Relaxed structures: Sn2GeSi2

In Sn2GeSi2, one Sn atom in 12 (next to 1 Ge, 2 Si and 1 Sn) was replaced by Pb or Bi. All runs used one cell of 30 atoms, in which the atoms and the lattice relaxed.

Sn2GeSi2 (P-1), relaxed in PBEsol:
{"group": "P-1", "cell": {"a": 4.164, "b": 5.95, "c": 11.001, "alpha": 74.92, "beta": 79.09, "gamma": 89.97}, "sites": [["Ge", "2i", 0.1493, 0.7919, 0.7017], ["Si", "2i", 0.3596, 0.9979, 0.2808], ["Si", "2i", 0.451, 0.853, 0.098], ["Sn", "2i", 0.0536, 0.4087, 0.8925], ["Sn", "2i", 0.2558, 0.657, 0.4882]]}

Pb substituting for Sn (next to 1 Ge, 2 Si and 1 Sn) in Sn2GeSi2 (P-1), 1 in 12, relaxed in PBEsol:
30
Lattice="-1.5908 -4.1736 5.7519 1.59 -8.3361 -5.744 10.8208 2.0857 0.0228" pbc="T T T"
Ge 8.843 -6.252 -4.536
Sn 6.325 -6.261 -3.76
Pb 2.103 -8.337 -3.386
Sn 10.257 -6.249 -2.312
Sn 10.304 -2.091 -2.335
Sn 6.093 -4.172 -1.961
Sn 6.098 -8.338 -1.949
Ge 3.57 -4.177 -1.192
Ge 3.594 -8.335 -1.138
Si 9.987 -8.338 -0.821
Si 9.988 -4.162 -0.811
Si 9.988 -0.005 -0.838
Si 3.04 -10.425 0.029
Si 7.788 -8.344 0.015
Si 3.041 -6.247 0.038
Si 7.781 -4.165 0.013
Si 3.04 -2.092 0.009
Si 7.786 0 0.007
Si 0.83 -10.388 0.825
Si 0.83 -2.121 0.813
Si 0.827 -6.257 0.853
Ge 7.261 -6.256 1.212
Ge 7.254 -2.081 1.218
Sn 4.742 -6.25 1.998
Sn 4.728 -2.085 1.985
Sn 0.513 -8.336 2.36
Sn 0.512 -4.175 2.351
Sn 8.716 -2.086 3.419
Sn 4.493 -4.164 3.798
Ge 1.966 -4.172 4.558

Bi substituting for Sn (next to 1 Ge, 2 Si and 1 Sn) in Sn2GeSi2 (P-1), 1 in 12, relaxed in PBEsol:
30
Lattice="-1.5839 -4.2036 5.7571 1.584 -8.3795 -5.7366 10.8083 2.097 0.0296" pbc="T T T"
Ge 8.838 -6.286 -4.556
Sn 6.322 -6.288 -3.747
Bi 2.093 -8.38 -3.36
Sn 10.156 -6.287 -2.268
Sn 10.287 -2.101 -2.327
Sn 6.109 -8.384 -1.953
Sn 6.093 -4.193 -1.958
Ge 3.569 -4.196 -1.174
Ge 3.63 -8.384 -1.043
Si 9.97 -8.409 -0.807
Si 9.983 -4.172 -0.792
Si 9.965 0 -0.84
Si 3.05 -10.508 0.04
Si 7.776 -8.383 0.036
Si 7.774 -4.194 0.023
Si 3.046 -2.095 0.007
Si 7.769 -0.011 0.014
Si 3.037 -6.266 0.051
Si 0.836 -10.418 0.811
Si 0.83 -2.164 0.787
Si 0.829 -6.294 0.865
Ge 7.26 -6.289 1.213
Ge 7.243 -2.096 1.206
Sn 4.742 -6.296 2.01
Sn 4.722 -2.105 1.993
Sn 0.521 -8.38 2.379
Sn 0.511 -4.2 2.361
Sn 8.694 -2.11 3.417
Sn 4.498 -4.195 3.796
Ge 1.971 -4.207 4.566
